Relaxed structures: ZrNb2CN2

Biaxial strain was applied to ZrNb2CN2 in the (110) plane. Positive strain is tensile. Indices refer to the conventional cell of the ordered crystal (I4/mmm). The atoms and the rest of the lattice relaxed, so that the only stress is the imposed one.

ZrNb2CN2 (I4/mmm), -1.5% biaxial strain in the (110) plane, relaxed in PBEsol (VASP):
{"group": "Fmmm", "cell": {"a": 4.417, "b": 4.51, "c": 13.122}, "sites": [["C", "4a", 0, 0, 0], ["N", "8i", 0, 0, 0.3301], ["Nb", "8i", 0, 0, 0.163], ["Zr", "4b", 0, 0, 0.5]]}

ZrNb2CN2 (I4/mmm), +1.5% biaxial strain in the (110) plane, relaxed in PBEsol (VASP):
{"group": "Fmmm", "cell": {"a": 4.458, "b": 4.551, "c": 13.522}, "sites": [["C", "4a", 0, 0, 0], ["N", "8i", 0, 0, 0.3296], ["Nb", "8i", 0, 0, 0.1606], ["Zr", "4b", 0, 0, 0.5]]}

ZrNb2CN2 (I4/mmm), +3% biaxial strain in the (110) plane, relaxed in PBEsol (VASP):
{"group": "Fmmm", "cell": {"a": 4.432, "b": 4.619, "c": 13.722}, "sites": [["C", "4a", 0, 0, 0], ["N", "8i", 0, 0, 0.3296], ["Nb", "8i", 0, 0, 0.1589], ["Zr", "4b", 0, 0, 0.5]]}

ZrNb2CN2 (I4/mmm), +3% biaxial strain in the (110) plane, other dimensions held, relaxed in PBEsol (VASP):
{"group": "Fmmm", "cell": {"a": 4.484, "b": 4.619, "c": 13.722}, "sites": [["C", "4a", 0, 0, 0], ["N", "8i", 0, 0, 0.3297], ["Nb", "8i", 0, 0, 0.1591], ["Zr", "4b", 0, 0, 0.5]]}
